Relaxed structures: InGaSe2

One point defect at a time was put into InGaSe2: Se vacancy (site 1 of 6); Ga-on-In antisite (site 3 of 3). The perfect cell has 36 atoms. Its lattice was held, and the atoms relaxed.

InGaSe2 (P3m1), relaxed in r2SCAN+D3(BJ) (VASP):
{"group": "P3m1", "cell": {"a": 3.882, "c": 24.762}, "sites": [["Ga", "1a", 0, 0, 0.8962], ["Ga", "1a", 0, 0, 0.9945], ["Ga", "1c", "2/3", "1/3", 0.3288], ["In", "1b", "1/3", "2/3", 0.5567], ["In", "1b", "1/3", "2/3", 0.6689], ["In", "1c", "2/3", "1/3", 0.2232], ["Se", "1a", 0, 0, 0.1691], ["Se", "1a", 0, 0, 0.3735], ["Se", "1b", "1/3", "2/3", 0.0387], ["Se", "1b", "1/3", "2/3", 0.8518], ["Se", "1c", "2/3", "1/3", 0.5024], ["Se", "1c", "2/3", "1/3", 0.7231]]}

InGaSe2 (P3m1), relaxed in rev-vdW-DF2 (VASP):
{"group": "P3m1", "cell": {"a": 3.92, "c": 24.614}, "sites": [["Ga", "1a", 0, 0, 0.0047], ["Ga", "1a", 0, 0, 0.1046], ["Ga", "1b", "1/3", "2/3", 0.6707], ["In", "1b", "1/3", "2/3", 0.7777], ["In", "1c", "2/3", "1/3", 0.3303], ["In", "1c", "2/3", "1/3", 0.444], ["Se", "1a", 0, 0, 0.6247], ["Se", "1a", 0, 0, 0.8329], ["Se", "1b", "1/3", "2/3", 0.2749], ["Se", "1b", "1/3", "2/3", 0.4993], ["Se", "1c", "2/3", "1/3", 0.1502], ["Se", "1c", "2/3", "1/3", 0.9592]]}

A neutral Se vacancy (site 1 of 6) in InGaSe2 (P3m1), 36-atom cell, relaxed in r2SCAN+D3(BJ) (VASP):
{"group": "P31m", "cell": {"a": 6.725, "c": 24.762}, "sites": [["Ga", "1a", 0, 0, 0.8962], ["Ga", "1a", 0, 0, 0.9948], ["Ga", "2b", "1/3", "2/3", 0.8961], ["Ga", "2b", "1/3", "2/3", 0.9944], ["Ga", "3c", 0, 0.7058, 0.3337], ["In", "3c", 0, 0.3337, 0.666], ["In", "3c", 0, 0.3339, 0.5537], ["In", "3c", 0, 0.6845, 0.2267], ["Se", "1a", 0, 0, 0.1647], ["Se", "2b", "1/3", "2/3", 0.1765], ["Se", "2b", "1/3", "2/3", 0.3724], ["Se", "3c", 0, 0.3331, 0.8517], ["Se", "3c", 0, 0.3341, 0.0389], ["Se", "3c", 0, 0.6669, 0.7203], ["Se", "3c", 0, 0.6679, 0.4993]]}

A neutral Se vacancy (site 1 of 6) in InGaSe2 (P3m1), 36-atom cell, relaxed in rev-vdW-DF2 (VASP):
{"group": "P31m", "cell": {"a": 6.789, "c": 24.614}, "sites": [["Ga", "1a", 0, 0, 0.8954], ["Ga", "1a", 0, 0, 0.9954], ["Ga", "2b", "1/3", "2/3", 0.895], ["Ga", "2b", "1/3", "2/3", 0.995], ["Ga", "3c", 0, 0.7059, 0.3344], ["In", "3c", 0, 0.3338, 0.5535], ["In", "3c", 0, 0.3338, 0.6673], ["In", "3c", 0, 0.6841, 0.2255], ["Se", "1a", 0, 0, 0.1623], ["Se", "2b", "1/3", "2/3", 0.1741], ["Se", "2b", "1/3", "2/3", 0.3743], ["Se", "3c", 0, 0.333, 0.8495], ["Se", "3c", 0, 0.3343, 0.0408], ["Se", "3c", 0, 0.667, 0.7228], ["Se", "3c", 0, 0.668, 0.498]]}

A neutral Ga-on-In antisite (site 3 of 3) in InGaSe2 (P3m1), 36-atom cell, relaxed in r2SCAN+D3(BJ) (VASP):
{"group": "P31m", "cell": {"a": 6.725, "c": 24.762}, "sites": [["Ga", "1a", 0, 0, 0.222], ["Ga", "1a", 0, 0, 0.3221], ["Ga", "2b", "1/3", "2/3", 0.328], ["Ga", "3c", 0, 0.3332, 0.8973], ["Ga", "3c", 0, 0.3333, 0.9959], ["In", "2b", "1/3", "2/3", 0.2232], ["In", "3c", 0, 0.6665, 0.6684], ["In", "3c", 0, 0.6668, 0.556], ["Se", "1a", 0, 0, 0.5017], ["Se", "1a", 0, 0, 0.7226], ["Se", "2b", "1/3", "2/3", 0.5017], ["Se", "2b", "1/3", "2/3", 0.7226], ["Se", "3c", 0, 0.3151, 0.1724], ["Se", "3c", 0, 0.3279, 0.3706], ["Se", "3c", 0, 0.6663, 0.0402], ["Se", "3c", 0, 0.6666, 0.853]]}

A neutral Ga-on-In antisite (site 3 of 3) in InGaSe2 (P3m1), 36-atom cell, relaxed in rev-vdW-DF2 (VASP):
{"group": "P31m", "cell": {"a": 6.789, "c": 24.614}, "sites": [["Ga", "1a", 0, 0, 0.221], ["Ga", "1a", 0, 0, 0.3225], ["Ga", "2b", "1/3", "2/3", 0.3291], ["Ga", "3c", 0, 0.3331, 0.8965], ["Ga", "3c", 0, 0.3333, 0.9965], ["In", "2b", "1/3", "2/3", 0.2227], ["In", "3c", 0, 0.6665, 0.669], ["In", "3c", 0, 0.6667, 0.5552], ["Se", "1a", 0, 0, 0.4999], ["Se", "1a", 0, 0, 0.7244], ["Se", "2b", "1/3", "2/3", 0.4998], ["Se", "2b", "1/3", "2/3", 0.7245], ["Se", "3c", 0, 0.3156, 0.1705], ["Se", "3c", 0, 0.3273, 0.3727], ["Se", "3c", 0, 0.6663, 0.0422], ["Se", "3c", 0, 0.6665, 0.8509]]}
